Relaxed structures: Pd

In pure Pd, one Pd atom in 27 was replaced by Ag, In or Pt. All runs used one cell of 27 atoms, in which the atoms and the lattice relaxed.

Ag substituting for Pd in Pd (Fm-3m), 1 in 27, relaxed in PBE (VASP):
{"group": "Fm-3m", "cell": {"a": 11.839}, "sites": [["Ag", "4a", 0, 0, 0], ["Pd", "24e", 0, 0, 0.3332], ["Pd", "32f", 0.1666, 0.1666, 0.3334], ["Pd", "48h", 0, 0.1671, 0.1671]]}

Ag substituting for Pd in Pd (Fm-3m), 1 in 27, relaxed in SCAN (VASP):
{"group": "Fm-3m", "cell": {"a": 11.7}, "sites": [["Ag", "4a", 0, 0, 0], ["Pd", "24e", 0, 0, 0.3333], ["Pd", "32f", 0.1666, 0.1666, 0.3334], ["Pd", "48h", 0, 0.167, 0.167]]}

In substituting for Pd in Pd (Fm-3m), 1 in 27, relaxed in PBE (VASP):
{"group": "Fm-3m", "cell": {"a": 11.86}, "sites": [["In", "4a", 0, 0, 0], ["Pd", "24e", 0, 0, 0.3335], ["Pd", "32f", 0.1667, 0.1667, 0.3333], ["Pd", "48h", 0, 0.1672, 0.1672]]}

In substituting for Pd in Pd (Fm-3m), 1 in 27, relaxed in SCAN (VASP):
{"group": "Fm-3m", "cell": {"a": 11.719}, "sites": [["In", "4a", 0, 0, 0], ["Pd", "24e", 0, 0, 0.3336], ["Pd", "32f", 0.1667, 0.1667, 0.3333], ["Pd", "48h", 0, 0.167, 0.167]]}

Pt substituting for Pd in Pd (Fm-3m), 1 in 27, relaxed in PBE (VASP):
{"group": "Fm-3m", "cell": {"a": 11.82}, "sites": [["Pd", "24e", 0, 0, 0.3336], ["Pd", "32f", 0.1667, 0.1667, 0.3333], ["Pd", "48h", 0, 0.1667, 0.1667], ["Pt", "4a", 0, 0, 0]]}

Pt substituting for Pd in Pd (Fm-3m), 1 in 27, relaxed in SCAN (VASP):
{"group": "Fm-3m", "cell": {"a": 11.678}, "sites": [["Pd", "24e", 0, 0, 0.3336], ["Pd", "32f", 0.1667, 0.1667, 0.3333], ["Pd", "48h", 0, 0.1666, 0.1666], ["Pt", "4a", 0, 0, 0]]}
